Tetragonal Sr2Au2Bi from first principles

This crystal was modelled from Sr2Au2Bi (Cmmm) by relaxing it anew from a structure of space group P4/mbm.

How was it computed?
Our DFT code relaxed the cell in r2SCAN, with our DFT code's soft PAW datasets, plane waves to 500 eV, Gaussian smearing of 0.1 eV. A copy was also relaxed with the hybrid HSE06 (our DFT code), PBEsol (our DFT code) and the machine-learned potential MACE-MPA-0.

Computing times, on virtual CPUs of a shared AMD EPYC server
Method | k-points | One run
r2SCAN (our DFT code) | 4×4×9 | 69 s on 1 CPU
r2SCAN (VASP) | 4×4×9 | not given
PBEsol (our DFT code) | 4×4×9 | 49 s on 1 CPU
mBEEF (VASP) | 4×4×9 | not given
r2SCAN+SOC (our DFT code) | 4×4×9 | 81 s on 2 CPUs
HSE06 (our DFT code) | 4×4×9 | 46 s on 8 CPUs
HSEsol (our DFT code) | 4×4×9 | 46 s on 8 CPUs
MACE-MPA-0 | n/a | under 1 s on 1 CPU
One run is the wall time to compute the 10-atom cell from scratch, at fixed geometry with those k-points, plus any analysis of its bands, orbitals and charges, which differs between methods.

HSE06 tends to make a metal's bands too wide and its moments too large, so a GGA is often nearer to measurement. The density of states is a broadened average over interpolated bands, and can be 20% or more from the value at the Fermi level itself.

What does the calculation predict?
Formation energy (eV/atom): r2SCAN gives −0.821, HSE06 gives −0.737, PBEsol gives −0.732, MACE-MPA-0 gives −0.773
Volume per atom (Å³): r2SCAN gives 28.67, HSE06 gives 28.98, PBEsol gives 27.58, MACE-MPA-0 gives 29.60
Bulk modulus (GPa): MACE-MPA-0 gives 38
Density of states at E_F (states/eV per atom): r2SCAN gives 0.49, HSE06 gives 0.45, PBEsol gives 0.51
Highest phonon at Γ (cm⁻¹): PBEsol gives 142, MACE-MPA-0 gives 117

It has no band gap in r2SCAN. It has none in HSE06 or HSEsol either.

What is known of its stability?
At 0 K, PBEsol finds no imaginary vibration at the zone centre. In r2SCAN another structure, of space group Cmmm, lies 71 meV/atom lower.

Where are the atoms?
The crystal is tetragonal (P4/mbm). Its primitive cell in extended XYZ format, in Å:
10
Lattice="8.2027 0 0 0 8.2027 0 0 0 4.2608" pbc="T T T"
Sr 1.475 5.576 0
Sr 6.728 2.627 0
Sr 2.627 1.475 0
Sr 5.576 6.728 0
Au 3.127 7.228 2.13
Au 5.076 0.975 2.13
Au 0.975 3.127 2.13
Au 7.228 5.076 2.13
Bi 0 0 2.13
Bi 4.101 4.101 2.13